Relaxed structures: In5NP2Sb2

Films of In5NP2Sb2 with (11-20) faces were cut to different thicknesses. Each has the bulk's composition, and bare surfaces. Indices refer to the conventional cell of the ordered crystal (R3m). The in-plane lattice was held at the bulk's, and all atoms relaxed.

In5NP2Sb2 (R3m), relaxed in PBEsol:
{"group": "R3m", "cell": {"a": 4.19, "c": 52.519}, "sites": [["In", "3a", 0, 0, 0.2113], ["In", "3a", 0, 0, 0.3896], ["In", "3a", 0, 0, 0.609], ["In", "3a", 0, 0, 0.8009], ["In", "3a", 0, 0, 0.9919], ["N", "3a", 0, 0, 0.6499], ["P", "3a", 0, 0, 0.0411], ["P", "3a", 0, 0, 0.2589], ["Sb", "3a", 0, 0, 0.4437], ["Sb", "3a", 0, 0, 0.8536]]}

The (11-20) surface of In5NP2Sb2 (R3m), 4.2 Å film, relaxed in r2SCAN:
20
Lattice="17.7124 -0.0102 0 -1.0016 7.2417 0 0 0 15.0956" pbc="T T F"
Sb 11.635 0.462 5.891
Sb 7.384 4.265 5.86
P 4.22 1.175 6.322
P 14.942 3.522 6.411
In 14.072 1.253 7.116
In 9.762 5.27 7.077
In 6.448 1.972 7.249
In -0.487 4.031 7.39
N 0.256 5.99 7.463
In 2.289 6.414 7.536
N 0.756 2.369 7.633
In 2.789 2.793 7.56
In 0.014 0.41 7.706
In 5.947 5.593 7.847
In 10.263 1.649 8.019
In 13.571 4.874 7.98
P 14.442 7.143 8.685
P 3.719 4.796 8.774
Sb 7.884 0.644 9.236
Sb 11.134 4.083 9.204

The (11-20) surface of In5NP2Sb2 (R3m), 4.2 Å film, relaxed in PBEsol:
20
Lattice="17.6726 0.0018 0 -0.9945 7.1898 0 0 0 15.0956" pbc="T T F"
Sb 11.623 0.451 5.888
Sb 7.388 4.226 5.869
P 4.214 1.182 6.313
P 14.91 3.501 6.39
In 14.037 1.25 7.134
In 9.735 5.247 7.114
In 6.429 1.963 7.271
In -0.495 4.007 7.386
N 0.257 5.955 7.452
In 2.287 6.378 7.531
N 0.754 2.36 7.644
In 2.784 2.784 7.564
In 0.002 0.412 7.71
In 5.931 5.558 7.824
In 10.233 1.652 7.982
In 13.54 4.845 7.962
P 14.412 7.096 8.706
P 3.716 4.776 8.783
Sb 7.885 0.631 9.226
Sb 11.126 4.046 9.208

The (11-20) surface of In5NP2Sb2 (R3m), 6.3 Å film, relaxed in r2SCAN:
30
Lattice="17.7124 -0.0102 0 -1.0016 7.2417 0 0 0 17.1912" pbc="T T F"
Sb 11.636 0.556 5.941
Sb 7.045 4.736 5.927
P 3.722 1.683 6.308
P 15.05 3.407 6.323
In 9.758 5.212 6.604
In 6.177 2.183 6.69
In 14.293 1.042 6.811
In 2.197 6.541 6.921
N 0.204 5.942 6.97
In -0.283 3.878 7.089
Sb 7.798 0.875 8.596
In 10.688 1.162 8.596
N 0.64 2.451 8.596
In 2.832 2.632 8.596
Sb 11.271 3.92 8.596
In 14.125 4.308 8.596
P 3.581 5.13 8.596
In 6.157 5.373 8.596
P 14.511 6.885 8.596
In -0.643 7.211 8.596
In -0.283 3.878 10.102
N 0.204 5.942 10.221
In 2.197 6.541 10.27
In 14.293 1.042 10.38
In 6.177 2.183 10.501
In 9.758 5.212 10.587
P 3.722 1.683 10.883
P 15.05 3.407 10.868
Sb 11.636 0.556 11.251
Sb 7.045 4.736 11.264

The (11-20) surface of In5NP2Sb2 (R3m), 6.3 Å film, relaxed in PBEsol:
30
Lattice="17.6726 0.0018 0 -0.9945 7.1898 0 0 0 17.1912" pbc="T T F"
Sb 7.044 4.719 5.944
Sb 11.61 0.568 5.951
P 3.714 1.693 6.309
P 15.014 3.397 6.317
In 9.748 5.183 6.637
In 6.164 2.178 6.718
In 14.256 1.045 6.833
In 2.194 6.51 6.939
N 0.198 5.915 6.959
In -0.288 3.855 7.099
Sb 7.784 0.851 8.596
In 10.664 1.116 8.596
N 0.634 2.417 8.596
In 2.827 2.609 8.596
Sb 11.265 3.867 8.596
In 14.11 4.265 8.596
P 3.575 5.094 8.596
In 6.144 5.305 8.596
P 14.485 6.833 8.596
In -0.636 7.182 8.596
In -0.288 3.855 10.092
N 0.198 5.915 10.232
In 2.194 6.51 10.253
In 14.256 1.045 10.358
In 6.164 2.178 10.473
In 9.748 5.183 10.554
P 3.714 1.693 10.882
P 15.014 3.397 10.875
Sb 11.61 0.568 11.24
Sb 7.044 4.719 11.247

The (11-20) surface of In5NP2Sb2 (R3m), 8.4 Å film, relaxed in r2SCAN:
40
Lattice="17.7124 -0.0102 0 -1.0016 7.2417 0 0 0 19.2868" pbc="T T F"
Sb 11.737 0.551 5.725
Sb 7.009 4.704 5.721
P 3.682 1.632 6.287
P 15.085 3.449 6.366
In 9.673 5.317 6.572
In 6.118 2.227 6.708
In 14.269 1.114 6.922
In 2.209 6.551 7.128
N 0.228 5.922 7.288
In -0.348 3.875 7.402
In 10.574 1.315 8.206
In 6.082 5.448 8.318
In 13.966 4.451 8.441
Sb 7.767 0.909 8.544
In 2.824 2.642 8.511
Sb 11.145 4.029 8.591
In 0.345 0.034 8.676
N 0.652 2.443 8.713
P 3.549 5.118 8.7
P 14.474 6.977 8.679
P 4.05 1.497 10.587
P 14.975 3.356 10.608
In -0.155 3.655 10.611
N 0.151 6.064 10.574
Sb 11.646 0.408 10.696
Sb 7.266 4.53 10.743
In 14.467 0.83 10.846
In 2.323 6.263 10.776
In 6.583 1.827 10.969
In 10.073 4.936 11.081
In 0.153 0.254 11.885
N 0.729 2.301 11.999
In 2.709 2.93 12.159
In 13.769 4.735 12.365
In 5.618 5.847 12.578
In 10.174 1.697 12.715
P 14.584 7.07 12.921
P 3.181 5.253 13
Sb 7.51 1.083 13.566
Sb 11.236 4.172 13.562

The (11-20) surface of In5NP2Sb2 (R3m), 8.4 Å film, relaxed in PBEsol:
40
Lattice="17.6726 0.0018 0 -0.9945 7.1898 0 0 0 19.2868" pbc="T T F"
Sb 11.723 0.552 5.729
Sb 7.01 4.674 5.732
P 3.679 1.635 6.292
P 15.044 3.442 6.37
In 9.652 5.294 6.615
In 6.107 2.222 6.752
In 14.23 1.119 6.954
In 2.212 6.517 7.161
N 0.228 5.889 7.288
In -0.359 3.85 7.423
In 10.549 1.301 8.191
In 6.071 5.402 8.311
In 2.818 2.625 8.512
In 13.931 4.42 8.45
Sb 7.758 0.9 8.567
Sb 11.121 4.002 8.619
In 0.344 0.048 8.683
N 0.65 2.415 8.717
P 3.552 5.083 8.718
P 14.448 6.93 8.691
P 4.049 1.488 10.569
P 14.945 3.335 10.596
In -0.153 3.643 10.604
N 0.153 6.01 10.57
Sb 11.618 0.407 10.667
Sb 7.261 4.495 10.719
In 14.428 0.825 10.837
In 2.321 6.22 10.775
In 6.569 1.807 10.976
In 10.051 4.896 11.095
In 0.138 0.255 11.864
N 0.725 2.294 11.999
In 2.709 2.922 12.126
In 13.733 4.714 12.333
In 5.61 5.817 12.535
In 10.15 1.7 12.672
P 14.547 7.037 12.917
P 3.182 5.23 12.994
Sb 7.507 1.08 13.555
Sb 11.225 4.147 13.557
